Relaxed structures: KNaGeO3

One point defect at a time was put into KNaGeO3: O vacancy (site 1 of 3); O vacancy (site 2 of 3); Ge vacancy. The perfect cell has 48 atoms. Its lattice was held, and the atoms relaxed.

KNaGeO3 (Pna21), relaxed in r2SCAN:
{"group": "Pna2_1", "cell": {"a": 6.889, "b": 10.644, "c": 4.765}, "sites": [["Ge", "4a", 0.1296, 0.55, 0.9797], ["K", "4a", 0.1153, 0.2351, 0.0025], ["Na", "4a", 0.1221, 0.9175, 0.0191], ["O", "4a", 0.0839, 0.531, 0.6056], ["O", "4a", 0.1342, 0.7078, 0.047], ["O", "4a", 0.1633, 0.9613, 0.5378]]}

KNaGeO3 (Pna21), relaxed in PBEsol:
{"group": "Pna2_1", "cell": {"a": 6.887, "b": 10.666, "c": 4.775}, "sites": [["Ge", "4a", 0.131, 0.5492, 0.9815], ["K", "4a", 0.1141, 0.2367, 0.9994], ["Na", "4a", 0.1216, 0.9168, 0.0176], ["O", "4a", 0.0848, 0.5321, 0.6051], ["O", "4a", 0.1389, 0.707, 0.0516], ["O", "4a", 0.1621, 0.9584, 0.5364]]}

KNaGeO3 (Pna21), relaxed in r2SCAN+D3(BJ):
{"group": "Pna2_1", "cell": {"a": 6.833, "b": 10.599, "c": 4.727}, "sites": [["Ge", "4a", 0.1307, 0.5497, 0.9794], ["K", "4a", 0.1146, 0.2349, 0.0055], ["Na", "4a", 0.1211, 0.917, 0.0204], ["O", "4a", 0.0855, 0.5314, 0.6021], ["O", "4a", 0.1368, 0.7079, 0.0465], ["O", "4a", 0.1619, 0.9597, 0.5377]]}

KNaGeO3 (Pna21), relaxed in HSE06:
{"group": "Pna2_1", "cell": {"a": 6.941, "b": 10.68, "c": 4.807}, "sites": [["Ge", "4a", 0.1287, 0.5501, 0.9806], ["K", "4a", 0.1153, 0.2358, 0.9965], ["Na", "4a", 0.1223, 0.9174, 0.0163], ["O", "4a", 0.0815, 0.53, 0.6117], ["O", "4a", 0.1331, 0.7069, 0.0483], ["O", "4a", 0.1651, 0.9628, 0.5383]]}

A neutral O vacancy (site 1 of 3) in KNaGeO3 (Pna21), 48-atom cell, relaxed in r2SCAN:
47
Lattice="-6.8894 0 -4.7649 6.8894 0 -4.7649 0 -10.6437 0" pbc="T T T"
O -0.503 -5.558 -8.881
Ge 2.574 -10.102 -7.246
K -0.842 -2.442 -7.174
Na -0.832 -9.767 -7.052
Ge -0.818 -5.81 -7.079
K 2.713 -2.788 -7.065
O -0.944 -7.535 -6.954
Na 2.815 -6.256 -7.039
O -2.358 -4.956 -6.954
O 1.138 -0.385 -6.97
O 2.558 -8.43 -6.912
O -2.874 -0.305 -6.651
O 4.042 -0.331 -6.651
Ge 0.684 -4.916 -5.187
O 0.728 -3.21 -4.901
Ge -2.556 -0.518 -4.868
Ge 4.326 -0.543 -4.864
K 0.814 -8.194 -4.797
K -2.657 -7.804 -4.829
O 2.2 -5.724 -4.822
Ge -5.947 -4.756 -4.801
K -6.092 -8.092 -4.654
Na -2.584 -4.432 -4.651
Na -6.019 -0.872 -4.669
Na 0.831 -0.935 -4.722
O 5.768 -10.277 -4.564
O -1.118 -10.234 -4.587
K 4.278 -7.83 -4.63
Na 4.282 -4.475 -4.637
O -2.543 -2.196 -4.552
O -4.535 -5.712 -4.483
O 4.29 -2.224 -4.541
O -5.898 -3.086 -4.434
O -4.016 -10.286 -4.268
O 2.856 -10.314 -4.277
O -0.616 -5.756 -4.193
Ge 2.528 -10.122 -2.496
Na 2.546 -6.195 -2.389
Ge -0.85 -5.835 -2.409
K 2.632 -2.854 -2.384
K -0.799 -2.499 -2.437
Na -0.825 -9.727 -2.271
O 2.453 -8.438 -2.192
O 1.125 -0.463 -2.228
O -2.248 -4.843 -2.141
O -0.92 -7.488 -1.971
O 0.627 -4.954 -1.818

A neutral O vacancy (site 1 of 3) in KNaGeO3 (Pna21), 48-atom cell, relaxed in PBEsol:
47
Lattice="-6.8867 0 -4.775 6.8867 0 -4.775 0 -10.6661 0" pbc="T T T"
O -0.507 -5.586 -8.905
Ge 2.564 -10.128 -7.254
K -0.83 -2.47 -7.185
Na -0.833 -9.785 -7.074
Na 2.825 -6.277 -7.065
Ge -0.829 -5.818 -7.088
K 2.717 -2.771 -7.071
O -0.979 -7.548 -6.959
O -2.363 -4.934 -6.976
O 1.129 -0.41 -6.988
O 2.528 -8.451 -6.908
O -2.868 -0.321 -6.667
O 4.048 -0.338 -6.668
Ge 0.69 -4.934 -5.195
K -2.663 -7.836 -4.866
O 0.749 -3.22 -4.918
Ge -2.547 -0.509 -4.868
Ge 4.333 -0.538 -4.867
K 0.812 -8.195 -4.829
O 2.208 -5.761 -4.84
Ge -5.933 -4.776 -4.8
K -6.093 -8.094 -4.672
Na 4.286 -4.483 -4.657
Na -2.593 -4.435 -4.666
Na -6.017 -0.891 -4.683
Na 0.822 -0.934 -4.737
O 5.775 -10.274 -4.579
O -1.113 -10.22 -4.601
K 4.273 -7.87 -4.644
O -4.525 -5.763 -4.513
O -2.507 -2.191 -4.538
O 4.312 -2.225 -4.534
O -5.86 -3.11 -4.388
O -4.023 -10.296 -4.28
O 2.848 -10.328 -4.289
O -0.621 -5.784 -4.202
Ge 2.518 -10.155 -2.494
K -0.803 -2.513 -2.459
Na 2.543 -6.211 -2.394
Ge -0.855 -5.833 -2.404
K 2.64 -2.847 -2.421
Na -0.82 -9.732 -2.28
O 2.422 -8.466 -2.179
O -2.255 -4.822 -2.157
O 1.117 -0.498 -2.24
O -0.94 -7.486 -1.938
O 0.632 -4.933 -1.825

A neutral O vacancy (site 1 of 3) in KNaGeO3 (Pna21), 48-atom cell, relaxed in r2SCAN+D3(BJ):
47
Lattice="-6.8332 0 -4.7265 6.8332 0 -4.7265 0 -10.5993 0" pbc="T T T"
O -0.506 -5.548 -8.829
Ge 2.541 -10.062 -7.19
K -0.835 -2.431 -7.101
Na -0.821 -9.718 -6.988
Na 2.789 -6.232 -6.98
Ge -0.81 -5.781 -7.025
K 2.696 -2.776 -6.999
O 2.511 -8.392 -6.859
O -0.954 -7.501 -6.893
O -2.337 -4.911 -6.9
O 1.118 -0.404 -6.914
O -2.84 -0.312 -6.613
O 4.019 -0.327 -6.614
Ge 0.693 -4.895 -5.145
K -2.636 -7.772 -4.764
O 2.198 -5.714 -4.767
Ge -5.891 -4.742 -4.769
O 0.749 -3.194 -4.844
Ge -2.528 -0.514 -4.829
Ge 4.3 -0.535 -4.829
K 0.799 -8.157 -4.736
Na 0.816 -0.934 -4.674
K -6.048 -8.067 -4.614
K 4.233 -7.789 -4.584
Na 4.244 -4.456 -4.593
Na -2.567 -4.407 -4.61
Na -5.977 -0.876 -4.627
O -1.101 -10.173 -4.549
O 5.732 -10.212 -4.529
O -4.488 -5.706 -4.456
O -2.504 -2.189 -4.512
O 4.278 -2.215 -4.515
O -5.839 -3.076 -4.394
O 2.823 -10.269 -4.257
O -3.996 -10.239 -4.25
O -0.622 -5.734 -4.176
Ge 2.502 -10.084 -2.476
Na 2.541 -6.172 -2.356
Ge -0.851 -5.808 -2.395
K 2.603 -2.85 -2.385
K -0.791 -2.486 -2.393
Na -0.811 -9.684 -2.249
O 2.42 -8.403 -2.172
O 1.107 -0.477 -2.21
O -2.242 -4.81 -2.126
O -0.931 -7.462 -1.967
O 0.63 -4.93 -1.823

A neutral O vacancy (site 1 of 3) in KNaGeO3 (Pna21), 48-atom cell, relaxed in HSE06:
47
Lattice="-6.9407 0 -4.8071 6.9407 0 -4.8071 0 -10.6797 0" pbc="T T T"
O -0.496 -5.539 -8.917
Ge 2.608 -10.137 -7.305
K -0.835 -2.462 -7.268
Na -0.841 -9.805 -7.13
Na 2.852 -6.284 -7.103
Ge -0.836 -5.833 -7.133
K 2.724 -2.796 -7.141
O 2.607 -8.469 -6.966
O -0.935 -7.558 -7.025
O -2.387 -5.008 -7.008
O 1.162 -0.361 -7.028
O -2.909 -0.283 -6.682
O 4.057 -0.338 -6.679
Ge 0.658 -4.941 -5.239
O 0.701 -3.233 -4.994
K 0.83 -8.224 -4.886
K -2.681 -7.832 -4.922
O 2.182 -5.735 -4.902
Ge 4.349 -0.554 -4.899
Ge -2.578 -0.518 -4.909
Ge -5.996 -4.765 -4.827
Na 0.845 -0.943 -4.785
K -6.13 -8.098 -4.702
K 4.323 -7.876 -4.687
Na -2.613 -4.452 -4.695
Na 4.303 -4.482 -4.688
Na -6.061 -0.869 -4.722
O -1.134 -10.288 -4.622
O 5.797 -10.34 -4.6
O -2.574 -2.196 -4.602
O 4.296 -2.226 -4.553
O -4.587 -5.712 -4.495
O -5.935 -3.094 -4.48
O 2.895 -10.354 -4.29
O -4.025 -10.331 -4.276
O -0.609 -5.766 -4.196
Ge 2.553 -10.152 -2.519
K -0.799 -2.517 -2.518
Na 2.542 -6.217 -2.448
Ge -0.848 -5.854 -2.415
K 2.679 -2.843 -2.355
Na -0.832 -9.755 -2.298
O 2.478 -8.472 -2.213
O 1.151 -0.452 -2.247
O -2.247 -4.869 -2.149
O -0.913 -7.5 -1.962
O 0.623 -4.985 -1.797

A neutral O vacancy (site 2 of 3) in KNaGeO3 (Pna21), 48-atom cell, relaxed in r2SCAN:
47
Lattice="-6.8894 0 -4.7649 6.8894 0 -4.7649 0 -10.6437 0" pbc="T T T"
O -0.551 -5.681 -9.04
Ge -0.886 -5.862 -7.282
Ge 2.542 -10.132 -7.239
Na -0.821 -9.753 -7.061
Na 2.586 -6.218 -7.092
O -2.305 -4.899 -6.979
K 2.719 -2.866 -6.967
K -0.851 -2.529 -6.954
O 1.135 -0.488 -7.015
O 2.469 -8.47 -6.859
O -0.942 -7.532 -6.892
O 4.025 -0.35 -6.652
O 0.58 -4.999 -6.639
O -2.852 -0.326 -6.641
Ge 0.877 -4.786 -4.861
Ge -2.582 -0.541 -4.856
Ge 4.377 -0.541 -4.874
K -6.103 -8.031 -4.788
K -2.649 -7.8 -4.763
Ge -5.949 -4.6 -4.796
K 0.773 -8.09 -4.705
K 4.226 -7.811 -4.746
Na -2.646 -4.491 -4.676
Na 4.354 -4.488 -4.674
Na 0.854 -0.863 -4.693
Na -6.059 -0.823 -4.663
O -1.118 -10.306 -4.565
O 5.774 -10.201 -4.6
O -4.592 -5.747 -4.621
O 2.323 -5.692 -4.561
O 0.911 -3.086 -4.605
O -2.648 -2.227 -4.55
O 4.505 -2.224 -4.567
O 2.872 -10.402 -4.262
O -4.023 -10.275 -4.262
O -0.595 -5.617 -4.251
Ge 2.55 -10.145 -2.487
K 2.69 -2.875 -2.518
K -0.827 -2.513 -2.51
Ge -0.877 -5.823 -2.449
Na -0.825 -9.753 -2.286
O 2.482 -8.459 -2.221
O -0.938 -7.519 -2.191
Na 2.571 -6.181 -2.248
O -2.335 -4.908 -2.196
O 1.142 -0.474 -2.181
O 0.571 -4.937 -1.88

A neutral O vacancy (site 2 of 3) in KNaGeO3 (Pna21), 48-atom cell, relaxed in PBEsol:
47
Lattice="-6.8867 0 -4.775 6.8867 0 -4.775 0 -10.6661 0" pbc="T T T"
O -0.557 -5.715 -9.062
Ge -0.894 -5.867 -7.289
Ge 2.533 -10.165 -7.241
Na -0.817 -9.761 -7.08
Na 2.593 -6.242 -7.112
O -2.31 -4.877 -7.002
K 2.722 -2.857 -6.993
K -0.849 -2.548 -6.964
O 1.127 -0.52 -7.038
O -0.971 -7.537 -6.873
O 2.441 -8.501 -6.839
O 0.588 -4.994 -6.664
O 4.029 -0.37 -6.667
O -2.844 -0.333 -6.656
Ge 0.889 -4.8 -4.87
Ge -2.576 -0.536 -4.856
Ge 4.388 -0.537 -4.874
K -6.11 -8.031 -4.827
K -2.654 -7.835 -4.784
K 4.218 -7.846 -4.77
Ge -5.932 -4.632 -4.791
K 0.764 -8.086 -4.719
Na -2.647 -4.5 -4.694
Na 4.358 -4.491 -4.691
Na 0.851 -0.868 -4.712
Na -6.067 -0.818 -4.675
O -1.11 -10.304 -4.577
O 5.775 -10.185 -4.615
O -4.576 -5.799 -4.638
O 2.332 -5.732 -4.581
O 0.944 -3.094 -4.604
O 4.551 -2.222 -4.551
O -2.629 -2.229 -4.542
O 2.863 -10.425 -4.273
O -4.027 -10.281 -4.269
O -0.598 -5.633 -4.267
Ge 2.539 -10.176 -2.484
Ge -0.883 -5.824 -2.451
K 2.694 -2.861 -2.536
K -0.816 -2.535 -2.528
Na -0.825 -9.768 -2.298
Na 2.577 -6.197 -2.264
O 2.445 -8.484 -2.216
O -0.969 -7.526 -2.185
O -2.34 -4.886 -2.209
O 1.133 -0.505 -2.185
O 0.578 -4.935 -1.885

A neutral O vacancy (site 2 of 3) in KNaGeO3 (Pna21), 48-atom cell, relaxed in r2SCAN+D3(BJ):
47
Lattice="-6.8332 0 -4.7265 6.8332 0 -4.7265 0 -10.5993 0" pbc="T T T"
O -0.555 -5.649 -8.986
Ge 2.514 -10.093 -7.185
Ge -0.884 -5.833 -7.228
Na -0.803 -9.711 -6.999
Na 2.573 -6.194 -7.026
O 1.119 -0.506 -6.958
O -2.296 -4.865 -6.922
K 2.692 -2.856 -6.913
K -0.839 -2.516 -6.896
O 2.43 -8.432 -6.812
O -0.947 -7.502 -6.848
O 0.584 -4.973 -6.599
O -2.817 -0.327 -6.606
O 4.004 -0.348 -6.615
Ge 0.876 -4.772 -4.819
Ge -5.894 -4.568 -4.757
Ge -2.555 -0.535 -4.82
Ge 4.35 -0.535 -4.837
K 0.762 -8.064 -4.659
K -6.054 -8.005 -4.727
K -2.63 -7.764 -4.71
K 4.189 -7.777 -4.693
O 5.742 -10.147 -4.563
O -4.549 -5.724 -4.579
Na -2.623 -4.468 -4.632
Na 4.306 -4.461 -4.632
O 0.915 -3.074 -4.563
Na -6.014 -0.856 -4.624
Na 0.844 -0.866 -4.649
O -1.1 -10.245 -4.529
O 2.313 -5.689 -4.526
O -2.62 -2.22 -4.517
O 4.484 -2.215 -4.532
O 2.841 -10.347 -4.245
O -4.004 -10.23 -4.246
O -0.598 -5.606 -4.228
Ge 2.523 -10.104 -2.468
K 2.673 -2.863 -2.481
K -0.82 -2.498 -2.475
Ge -0.874 -5.796 -2.424
Na -0.805 -9.708 -2.26
O 2.444 -8.421 -2.199
O -0.944 -7.489 -2.164
Na 2.555 -6.16 -2.223
O -2.324 -4.871 -2.178
O 1.126 -0.492 -2.166
O 0.578 -4.904 -1.88

A neutral O vacancy (site 2 of 3) in KNaGeO3 (Pna21), 48-atom cell, relaxed in HSE06:
47
Lattice="-6.9407 0 -4.8071 6.9407 0 -4.8071 0 -10.6797 0" pbc="T T T"
O -0.542 -5.707 -9.089
Ge 2.568 -10.167 -7.296
Ge -0.886 -5.884 -7.337
Na 2.604 -6.246 -7.173
Na -0.834 -9.777 -7.137
O 1.153 -0.47 -7.084
O -2.306 -4.927 -7.041
K 2.742 -2.871 -7.049
K -0.858 -2.545 -7.031
O 2.501 -8.511 -6.9
O -0.942 -7.547 -6.932
O 0.572 -5.028 -6.677
O -2.889 -0.313 -6.668
O 4.033 -0.35 -6.679
K -6.15 -8.04 -4.877
Ge 0.88 -4.797 -4.908
Ge -2.607 -0.544 -4.892
Ge 4.4 -0.549 -4.911
K 0.782 -8.104 -4.762
K -2.667 -7.836 -4.836
K 4.258 -7.843 -4.816
Ge -6 -4.635 -4.835
Na 0.86 -0.863 -4.752
O -4.633 -5.767 -4.668
Na -2.67 -4.507 -4.733
Na 4.398 -4.508 -4.726
O 0.913 -3.1 -4.651
Na -6.106 -0.786 -4.708
O -1.137 -10.362 -4.599
O 5.795 -10.245 -4.639
O 2.327 -5.691 -4.598
O -2.671 -2.226 -4.584
O 4.533 -2.227 -4.599
O 2.902 -10.464 -4.268
O -4.031 -10.314 -4.268
O -0.584 -5.612 -4.268
K 2.705 -2.879 -2.565
K -0.826 -2.53 -2.553
Ge 2.574 -10.182 -2.504
Ge -0.88 -5.842 -2.478
Na -0.842 -9.786 -2.32
Na 2.59 -6.2 -2.281
O 2.511 -8.498 -2.246
O -0.937 -7.535 -2.221
O -2.342 -4.942 -2.216
O 1.162 -0.457 -2.185
O 0.555 -4.97 -1.868

A neutral Ge vacancy in KNaGeO3 (Pna21), 48-atom cell, spin-polarized, relaxed in r2SCAN:
47
Lattice="-6.8894 0 -4.7649 6.8894 0 -4.7649 0 -10.6437 0" pbc="T T T"
O -0.602 -5.639 -9.065
K 2.588 -2.938 -7.277
K -0.827 -2.48 -7.261
Ge 2.536 -10.1 -7.235
Na 2.551 -6.13 -7.167
Ge -0.804 -5.751 -7.211
Na -0.846 -9.703 -7.052
O 2.475 -8.411 -6.971
O -0.913 -7.463 -6.981
O -2.316 -4.865 -7.032
O 1.125 -0.423 -6.914
O 0.649 -4.835 -6.849
O -2.887 -0.301 -6.637
O 4.017 -0.292 -6.626
Ge -6.064 -4.747 -4.901
Ge -2.527 -0.491 -4.861
K 0.694 -7.918 -4.815
Ge 4.257 -0.513 -4.84
K -6.114 -8.044 -4.69
K -2.639 -7.773 -4.747
K 4.348 -7.789 -4.706
Na -2.473 -4.453 -4.714
Na 4.423 -4.372 -4.653
O -6.087 -3.033 -4.681
Na -6.051 -0.823 -4.7
O -1.148 -10.124 -4.587
O -4.558 -5.58 -4.639
O 1.506 -4.826 -4.613
O -2.351 -2.175 -4.571
Na 0.815 -0.608 -4.648
O 5.749 -10.335 -4.535
O 2.399 -5.713 -4.537
O 4.075 -2.187 -4.512
O 2.861 -10.177 -4.252
O -0.784 -5.844 -4.274
O -4.041 -10.377 -4.244
Ge 2.534 -10.066 -2.464
Ge -0.931 -5.878 -2.534
Na -0.849 -9.715 -2.268
O 1.123 -0.425 -2.263
K -0.905 -2.53 -2.191
O 2.48 -8.405 -2.079
Na 2.626 -6.174 -2.123
O -2.346 -4.904 -2.113
K 2.703 -2.831 -2.132
O -0.924 -7.524 -1.993
O 0.551 -4.967 -1.926

A neutral Ge vacancy in KNaGeO3 (Pna21), 48-atom cell, spin-polarized, relaxed in PBEsol:
47
Lattice="-6.8867 0 -4.775 6.8867 0 -4.775 0 -10.6661 0" pbc="T T T"
O -0.621 -5.647 -9.099
K 2.589 -2.928 -7.312
K -0.818 -2.5 -7.287
Ge 2.53 -10.133 -7.24
Na 2.558 -6.147 -7.184
Ge -0.816 -5.754 -7.236
Na -0.841 -9.721 -7.071
O 2.444 -8.437 -6.976
O -0.936 -7.471 -6.995
O -2.325 -4.849 -7.045
O 0.653 -4.836 -6.89
O 1.12 -0.454 -6.926
O -2.876 -0.318 -6.65
O 4.027 -0.302 -6.638
K 0.689 -7.923 -4.862
Ge -6.053 -4.755 -4.9
Ge -2.51 -0.487 -4.86
K -2.638 -7.797 -4.775
Ge 4.266 -0.506 -4.836
K -6.114 -8.036 -4.702
K 4.339 -7.825 -4.712
O -4.552 -5.621 -4.653
O 1.472 -4.901 -4.651
Na -2.46 -4.461 -4.722
Na 4.393 -4.382 -4.676
O -6.049 -3.034 -4.678
Na -6.051 -0.821 -4.714
Na 0.809 -0.612 -4.656
O -1.14 -10.11 -4.6
O 2.4 -5.77 -4.565
O -2.302 -2.173 -4.559
O 5.756 -10.324 -4.544
O 4.105 -2.187 -4.496
O -4.043 -10.401 -4.253
O 2.856 -10.186 -4.257
O -0.78 -5.883 -4.279
Ge 2.529 -10.096 -2.454
Ge -0.932 -5.881 -2.525
Na -0.844 -9.718 -2.277
O 1.118 -0.451 -2.27
K -0.899 -2.545 -2.183
Na 2.616 -6.189 -2.144
O -2.35 -4.879 -2.141
K 2.711 -2.817 -2.135
O 2.462 -8.433 -2.048
O -0.947 -7.525 -1.959
O 0.555 -4.954 -1.932

A neutral Ge vacancy in KNaGeO3 (Pna21), 48-atom cell, spin-polarized, relaxed in r2SCAN+D3(BJ):
47
Lattice="-6.8332 0 -4.7265 6.8332 0 -4.7265 0 -10.5993 0" pbc="T T T"
O -0.609 -5.63 -8.992
Ge 2.51 -10.058 -7.178
K 2.573 -2.919 -7.193
K -0.827 -2.469 -7.187
Na 2.532 -6.107 -7.087
Ge -0.805 -5.726 -7.134
Na -0.828 -9.658 -6.987
O -2.311 -4.833 -6.968
O 2.442 -8.373 -6.907
O -0.92 -7.436 -6.908
O 1.11 -0.44 -6.864
O 0.649 -4.802 -6.805
O -2.853 -0.302 -6.602
O 3.997 -0.295 -6.593
Ge -6.009 -4.735 -4.844
Ge -2.498 -0.484 -4.825
Ge 4.228 -0.508 -4.806
K 0.695 -7.905 -4.745
K 4.309 -7.752 -4.665
K -2.623 -7.735 -4.692
Na -2.471 -4.423 -4.664
Na -6.002 -0.827 -4.652
O -1.124 -10.07 -4.552
K -6.068 -8.017 -4.645
O -4.513 -5.583 -4.591
O 1.5 -4.787 -4.58
Na 4.38 -4.356 -4.615
O -6.026 -3.022 -4.632
Na 0.801 -0.649 -4.611
O 5.711 -10.274 -4.502
O 2.381 -5.688 -4.505
O -2.313 -2.164 -4.533
O 4.043 -2.181 -4.482
O -0.759 -5.793 -4.27
O -4.015 -10.319 -4.228
O 2.823 -10.134 -4.238
Ge -0.915 -5.84 -2.529
Ge 2.504 -10.03 -2.45
Na -0.83 -9.674 -2.248
K -0.888 -2.513 -2.169
O 1.107 -0.448 -2.246
O 2.437 -8.37 -2.073
Na 2.607 -6.153 -2.109
O -2.328 -4.867 -2.11
K 2.667 -2.83 -2.125
O -0.925 -7.49 -2.008
O 0.561 -4.939 -1.914
